Computed properties of W3SiO8 (C222)

W3SiO8 was built from WO2 (P42/mnm) by relaxing it anew from the anatase structure, then replacing 25% of the W by Si in an ordered pattern.

How was it computed?
PBEsol: plane-wave DFT (Quantum ESPRESSO), gave the structure
SOGGA11: plane-wave DFT (VASP), relaxed for itself

Computing times, on virtual CPUs of a shared Intel Xeon server
Method | k-points | One run
PBEsol (Quantum ESPRESSO) | 6×6×5 | 1.9 min on 4 CPUs
SOGGA11 (VASP) | 6×6×5 | not given
r2SCAN (VASP) | 6×6×5 | not given
HSE06 (VASP) | 4×4×3 | not given
One run is the wall time to compute the 12-atom cell from scratch, at fixed geometry with those k-points, plus any analysis of its bands, orbitals and charges, which differs between methods.

SOGGA11 is a GGA of the Minnesota family, which keeps the gradient expansion to second order and was otherwise fitted to molecules. The density of states is a broadened average over interpolated bands, and can be 20% or more from the value at the Fermi level itself.

Where are the atoms?
data_W3SiO8
_symmetry_space_group_name_H-M 'C222'
_symmetry_Int_Tables_number 21
_cell_length_a 5.498
_cell_length_b 8.305
_cell_length_c 5.56
_cell_angle_alpha 90
_cell_angle_beta 90
_cell_angle_gamma 90
loop_
_atom_site_label
_atom_site_fract_x
_atom_site_fract_y
_atom_site_fract_z
Si1 0 0 0
W1 0 0.5 0.5
W2 0.25 0.25 0.7342
O1 0 0.2412 0.5
O2 0 0.211 0
O3 0.2632 0.5122 0.2259

What does the calculation predict?
Property | PBEsol | SOGGA11
Formation energy (eV/atom) | −1.987 | −1.635
Volume per atom (Å³) | 10.58 | 10.73
Density of states within 0.4 eV of E_F (states/eV per atom) | 0.29 | 0.25

It has no band gap in PBEsol, and the states at the Fermi level are mainly W d. The machine-learned potential CHGNet 0.3.0 has no result, as it relaxes the crystal to another structure.

What is known of its stability?
Its PBEsol energy of mixing from WO2 and SiO2 in the I41/amd structure is +78 meV/atom.